Trigonal Ga13C2 from first principles

The starting structure is that of B13C2 (R-3m), with B replaced by Ga.

PBEsol: plane-wave DFT (GPAW), gave the structure
PET-MAD-S 1.6: machine-learned potential, relaxed for itself

Computing times, on virtual CPUs of a shared server
Method | k-points | One run
PBEsol (GPAW) | 6×6×6 | 1.7 min on 4 CPUs
r2SCAN (GPAW) | 6×6×6 | 3.6 min on 6 CPUs
PET-MAD-S 1.6 | n/a | under 1 s on 1 CPU
One run is the wall time to compute the 15-atom cell from scratch, at fixed geometry with those k-points, plus any analysis of its bands, orbitals and charges, which differs between methods.

The density of states is a broadened average over interpolated bands, and can be 20% or more from the value at the Fermi level itself. The orbitals' densities at the program's own Fermi level add up to more than the PBEsol density of states. Two such values in three are over 10% too low, and some by half. The formation energy's elemental references include diamond-cubic C.

The crystal is trigonal (R-3m). Its primitive cell in fractional coordinates:
a, b, c = 7.395, 7.395, 7.395 Å; α, β, γ = 61.87°, 61.87°, 61.87°
C 0.6081 0.6081 0.6081
C 0.3919 0.3919 0.3919
Ga 0.5 0.5 0.5
Ga 0.7871 0.3507 0.7871
Ga 0.7871 0.7871 0.3507
Ga 0.3507 0.7871 0.7871
Ga 0.6493 0.2129 0.2129
Ga 0.2129 0.6493 0.2129
Ga 0.2129 0.2129 0.6493
Ga 0.9964 0.3412 0.9964
Ga 0.9964 0.9964 0.3412
Ga 0.3412 0.9964 0.9964
Ga 0.6588 0.0036 0.0036
Ga 0.0036 0.6588 0.0036
Ga 0.0036 0.0036 0.6588

At 0 K, PET-MAD-S 1.6 finds no imaginary vibration at the zone centre. In PBEsol it is unstable against its elements.

Method | Formation energy (eV/atom) | Volume per atom (Å³) | Bulk modulus (GPa) | Density of states within 0.4 eV of E_F (states/eV per atom)
PBEsol | 0.251 | 19.86 | n/a | 0.25
PET-MAD-S 1.6 | 0.137 | 19.48 | 70 | n/a

It has no band gap in PBEsol, and the states at the Fermi level are mainly Ga p.